Relaxed structures: BaSnZr2O6

In BaSnZr2O6, one Sn atom in 4 was replaced by Al, Au or Bi. All runs used one cell of 40 atoms, in which the atoms and the lattice relaxed.

BaSnZr2O6 (Pmm2), relaxed in r2SCAN:
{"group": "Pmm2", "cell": {"a": 4.17, "b": 8.353, "c": 4.238}, "sites": [["Ba", "1b", 0, 0.5, 0.9447], ["O", "1c", 0.5, 0, 0.5416], ["O", "1d", 0.5, 0.5, 0.4739], ["O", "2g", 0, 0.2317, 0.5075], ["O", "2h", 0.5, 0.2703, 0.9753], ["Sn", "1a", 0, 0, 0.8097], ["Zr", "2h", 0.5, 0.2497, 0.442]]}

BaSnZr2O6 (Pmm2), relaxed in r2SCAN+rVV10:
{"group": "Pmm2", "cell": {"a": 4.158, "b": 8.329, "c": 4.219}, "sites": [["Ba", "1b", 0, 0.5, 0.9454], ["O", "1c", 0.5, 0, 0.543], ["O", "1d", 0.5, 0.5, 0.4724], ["O", "2g", 0, 0.2315, 0.5075], ["O", "2h", 0.5, 0.2701, 0.9729], ["Sn", "1a", 0, 0, 0.8136], ["Zr", "2h", 0.5, 0.2495, 0.4422]]}

Al substituting for Sn in BaSnZr2O6 (Pmm2), 1 in 4, relaxed in r2SCAN:
{"group": "Fmm2", "cell": {"a": 16.595, "b": 16.871, "c": 8.476}, "sites": [["Al", "4a", 0, 0, 0.2117], ["Ba", "8b", 0.25, 0.25, 0.4868], ["Ba", "8d", 0.2431, 0, 0.9872], ["O", "8c", 0, 0.1042, 0.2528], ["O", "8c", 0, 0.1244, 0.7741], ["O", "8d", 0.1116, 0, 0.7585], ["O", "8d", 0.1125, 0, 0.2243], ["O", "16e", 0.1213, 0.1361, 0.9924], ["O", "16e", 0.1369, 0.1251, 0.4893], ["O", "16e", 0.1419, 0.2485, 0.7407], ["O", "16e", 0.2494, 0.1099, 0.2407], ["Sn", "4a", 0, 0, 0.8844], ["Sn", "8c", 0, 0.2111, 0.9726], ["Zr", "16e", 0.1243, 0.1293, 0.2445], ["Zr", "16e", 0.128, 0.1277, 0.725]]}

Al substituting for Sn in BaSnZr2O6 (Pmm2), 1 in 4, relaxed in PBEsol:
{"group": "Fmm2", "cell": {"a": 16.526, "b": 16.781, "c": 8.427}, "sites": [["Al", "4a", 0, 0, 0.2136], ["Ba", "8b", 0.25, 0.25, 0.4869], ["Ba", "8d", 0.2432, 0, 0.9871], ["O", "8c", 0, 0.1057, 0.2524], ["O", "8c", 0, 0.1245, 0.7721], ["O", "8d", 0.1128, 0, 0.2248], ["O", "8d", 0.113, 0, 0.7589], ["O", "16e", 0.1226, 0.1358, 0.9916], ["O", "16e", 0.1373, 0.1256, 0.4891], ["O", "16e", 0.1424, 0.2487, 0.7406], ["O", "16e", 0.2493, 0.109, 0.2406], ["Sn", "4a", 0, 0, 0.8862], ["Sn", "8c", 0, 0.2124, 0.9734], ["Zr", "16e", 0.1249, 0.1293, 0.2441], ["Zr", "16e", 0.1281, 0.1273, 0.726]]}

Al substituting for Sn in BaSnZr2O6 (Pmm2), 1 in 4, relaxed in r2SCAN+rVV10:
{"group": "Fmm2", "cell": {"a": 16.552, "b": 16.821, "c": 8.45}, "sites": [["Al", "4a", 0, 0, 0.2122], ["Ba", "8b", 0.25, 0.25, 0.4868], ["Ba", "8d", 0.2432, 0, 0.9873], ["O", "8c", 0, 0.1044, 0.2541], ["O", "8c", 0, 0.1245, 0.7743], ["O", "8d", 0.1115, 0, 0.7588], ["O", "8d", 0.1128, 0, 0.2234], ["O", "16e", 0.1212, 0.1362, 0.9919], ["O", "16e", 0.1368, 0.125, 0.4891], ["O", "16e", 0.1421, 0.2486, 0.7405], ["O", "16e", 0.2495, 0.1097, 0.2407], ["Sn", "4a", 0, 0, 0.8856], ["Sn", "8c", 0, 0.2122, 0.9725], ["Zr", "16e", 0.1243, 0.1293, 0.2443], ["Zr", "16e", 0.1278, 0.1276, 0.7252]]}

Au substituting for Sn in BaSnZr2O6 (Pmm2), 1 in 4, spin-polarized, relaxed in r2SCAN:
{"group": "Fmm2", "cell": {"a": 16.738, "b": 16.995, "c": 8.374}, "sites": [["Au", "4a", 0, 0, 0.8023], ["Ba", "8b", 0.25, 0.25, 0.0162], ["Ba", "8c", 0, 0.2472, 0.0143], ["O", "8c", 0, 0.1116, 0.2389], ["O", "8c", 0, 0.1519, 0.7545], ["O", "8d", 0.1213, 0, 0.2141], ["O", "8d", 0.1224, 0, 0.7604], ["O", "16e", 0.1249, 0.1357, 0.5074], ["O", "16e", 0.1269, 0.1364, 0.0047], ["O", "16e", 0.1363, 0.2476, 0.258], ["O", "16e", 0.2497, 0.1095, 0.2399], ["Sn", "4a", 0, 0, 0.1213], ["Sn", "8d", 0.2408, 0, 0.0819], ["Zr", "16e", 0.1223, 0.1267, 0.7646], ["Zr", "16e", 0.1284, 0.1275, 0.2695]]}

Au substituting for Sn in BaSnZr2O6 (Pmm2), 1 in 4, spin-polarized, relaxed in PBEsol:
{"group": "Fmm2", "cell": {"a": 16.625, "b": 16.887, "c": 8.339}, "sites": [["Au", "4a", 0, 0, 0.7918], ["Ba", "8b", 0.25, 0.25, 0.0175], ["Ba", "8c", 0, 0.2467, 0.0156], ["O", "8c", 0, 0.1137, 0.2379], ["O", "8c", 0, 0.1532, 0.756], ["O", "8d", 0.1211, 0, 0.2154], ["O", "8d", 0.1222, 0, 0.7613], ["O", "16e", 0.1249, 0.136, 0.5087], ["O", "16e", 0.1274, 0.1361, 0.006], ["O", "16e", 0.1374, 0.2478, 0.2587], ["O", "16e", 0.2499, 0.1094, 0.2406], ["Sn", "4a", 0, 0, 0.116], ["Sn", "8d", 0.2395, 0, 0.0753], ["Zr", "16e", 0.1226, 0.1269, 0.7647], ["Zr", "16e", 0.1282, 0.1275, 0.27]]}

Au substituting for Sn in BaSnZr2O6 (Pmm2), 1 in 4, spin-polarized, relaxed in r2SCAN+rVV10:
{"group": "Fmm2", "cell": {"a": 16.686, "b": 16.936, "c": 8.348}, "sites": [["Au", "4a", 0, 0, 0.7982], ["Ba", "8b", 0.25, 0.25, 0.0163], ["Ba", "8c", 0, 0.2473, 0.0143], ["O", "8c", 0, 0.1118, 0.2389], ["O", "8c", 0, 0.1522, 0.7551], ["O", "8d", 0.1213, 0, 0.2134], ["O", "8d", 0.1227, 0, 0.76], ["O", "16e", 0.1247, 0.1355, 0.5082], ["O", "16e", 0.1269, 0.1362, 0.0058], ["O", "16e", 0.1366, 0.2477, 0.2586], ["O", "16e", 0.2499, 0.1093, 0.24], ["Sn", "4a", 0, 0, 0.1191], ["Sn", "8d", 0.2413, 0, 0.08], ["Zr", "16e", 0.1224, 0.1268, 0.7647], ["Zr", "16e", 0.1283, 0.1272, 0.2695]]}

Bi substituting for Sn in BaSnZr2O6 (Pmm2), 1 in 4, spin-polarized, relaxed in r2SCAN:
{"group": "Fmm2", "cell": {"a": 16.742, "b": 16.754, "c": 8.464}, "sites": [["Ba", "8b", 0.25, 0.25, 0.4727], ["Ba", "8c", 0, 0.2492, 0.9745], ["Bi", "4a", 0, 0, 0.3984], ["O", "8c", 0, 0.1187, 0.7576], ["O", "8c", 0, 0.1288, 0.2496], ["O", "8d", 0.1244, 0, 0.7718], ["O", "8d", 0.1297, 0, 0.2695], ["O", "16e", 0.1215, 0.132, 0.4874], ["O", "16e", 0.1252, 0.1355, 0.9874], ["O", "16e", 0.1297, 0.2493, 0.7362], ["O", "16e", 0.2497, 0.1168, 0.7546], ["Sn", "4a", 0, 0, 0.9053], ["Sn", "8d", 0.2486, 0, 0.4044], ["Zr", "16e", 0.1251, 0.1245, 0.7228], ["Zr", "16e", 0.1255, 0.1266, 0.2205]]}

Bi substituting for Sn in BaSnZr2O6 (Pmm2), 1 in 4, spin-polarized, relaxed in PBEsol:
{"group": "Fmm2", "cell": {"a": 16.638, "b": 16.654, "c": 8.417}, "sites": [["Ba", "8b", 0.25, 0.25, 0.029], ["Ba", "8c", 0, 0.2493, 0.027], ["Bi", "4a", 0, 0, 0.5996], ["O", "8c", 0, 0.1207, 0.2417], ["O", "8c", 0, 0.1279, 0.7506], ["O", "8d", 0.1251, 0, 0.2273], ["O", "8d", 0.1284, 0, 0.7317], ["O", "16e", 0.1214, 0.132, 0.5141], ["O", "16e", 0.1253, 0.1351, 0.0138], ["O", "16e", 0.1294, 0.2493, 0.2639], ["O", "16e", 0.2496, 0.1181, 0.2454], ["Sn", "4a", 0, 0, 0.0892], ["Sn", "8d", 0.2495, 0, 0.5909], ["Zr", "16e", 0.1248, 0.1246, 0.2774], ["Zr", "16e", 0.1258, 0.1265, 0.7793]]}

Bi substituting for Sn in BaSnZr2O6 (Pmm2), 1 in 4, spin-polarized, relaxed in r2SCAN+rVV10:
{"group": "Fmm2", "cell": {"a": 16.688, "b": 16.694, "c": 8.434}, "sites": [["Ba", "8b", 0.25, 0.25, 0.0272], ["Ba", "8c", 0, 0.2492, 0.0254], ["Bi", "4a", 0, 0, 0.5981], ["O", "8c", 0, 0.1183, 0.2418], ["O", "8c", 0, 0.1289, 0.7514], ["O", "8d", 0.1249, 0, 0.2266], ["O", "8d", 0.1297, 0, 0.7304], ["O", "16e", 0.1209, 0.1315, 0.5137], ["O", "16e", 0.1253, 0.1354, 0.0138], ["O", "16e", 0.1297, 0.2493, 0.2646], ["O", "16e", 0.2497, 0.1169, 0.2452], ["Sn", "4a", 0, 0, 0.0922], ["Sn", "8d", 0.2489, 0, 0.5938], ["Zr", "16e", 0.1251, 0.1244, 0.2772], ["Zr", "16e", 0.1254, 0.1262, 0.7798]]}
